Computed properties of Sc4S7O (Cm)

Sc4S7O was modelled from ScO2 (C2/m) by replacing 87.5% of the O by S in an ordered pattern.

How was it computed?
We optimised the atoms and lattice with plane-wave r2SCAN, keeping the symmetry. We then ran the hybrid HSE06 on the result. For comparison we relaxed it with PBEsol.

Computing times, on virtual CPUs of a shared AMD EPYC server
Method | k-points | One run
r2SCAN | 8×8×4 | 3.1 min on 1 CPU
PBEsol | 8×8×4 | 82 s on 1 CPU
r2SCAN (second run) | 8×8×4 | 1.7 min on 1 CPU
HSE06 | 5×5×3 | 2.5 min on 2 CPUs
One run is the wall time to compute the 12-atom cell from scratch, at fixed geometry with those k-points, plus any analysis of its bands, orbitals and charges, which differs between methods. Semilocal runs correct the energies, forces and stresses of HSE06 for a coarse k-mesh, and a single run's time leaves them out.

The formation energy's elemental references include the S8 molecule. The HSE06 k-mesh is coarse, which can put its gap about 0.05 eV off.

Where are the atoms?
data_Sc4S7O
_symmetry_space_group_name_H-M 'Cm'
_symmetry_Int_Tables_number 8
_cell_length_a 15.951
_cell_length_b 3.828
_cell_length_c 8.419
_cell_angle_alpha 90
_cell_angle_beta 119.4
_cell_angle_gamma 90
loop_
_atom_site_label
_atom_site_fract_x
_atom_site_fract_y
_atom_site_fract_z
S1 0.4323 0 0.2902
S2 0.9199 0 0.7856
S3 0.0779 0 0.2127
S4 0.5747 0 0.7096
S5 0.2575 0 0.8482
S6 0.7789 0 0.3951
O1 0.2046 0 0.6197
S7 0.7312 0 0.1189
Sc1 0.11 0 0.937
Sc2 0.6274 0 0.46
Sc3 0.3978 0 0.5643
Sc4 0.8878 0 0.0587

What is known of its stability?
At 0 K, r2SCAN finds no imaginary vibration at the zone centre. Its r2SCAN energy of mixing from ScO2 and ScS2 in the C2/m structure is +84 meV/atom.

What does the calculation predict?
Property | Method and value
Band gap (eV) | r2SCAN gives 1.47, HSE06 gives 2.16, PBEsol gives 1.06
Formation energy (eV/atom) | r2SCAN gives −1.882, PBEsol gives −1.721
Volume per atom (Å³) | r2SCAN gives 18.66, PBEsol gives 18.01
Mean static permittivity | r2SCAN gives 15.4, PBEsol gives 16.3

In r2SCAN the gap is indirect; the valence edge is mainly S p; the conduction edge is mainly Sc d.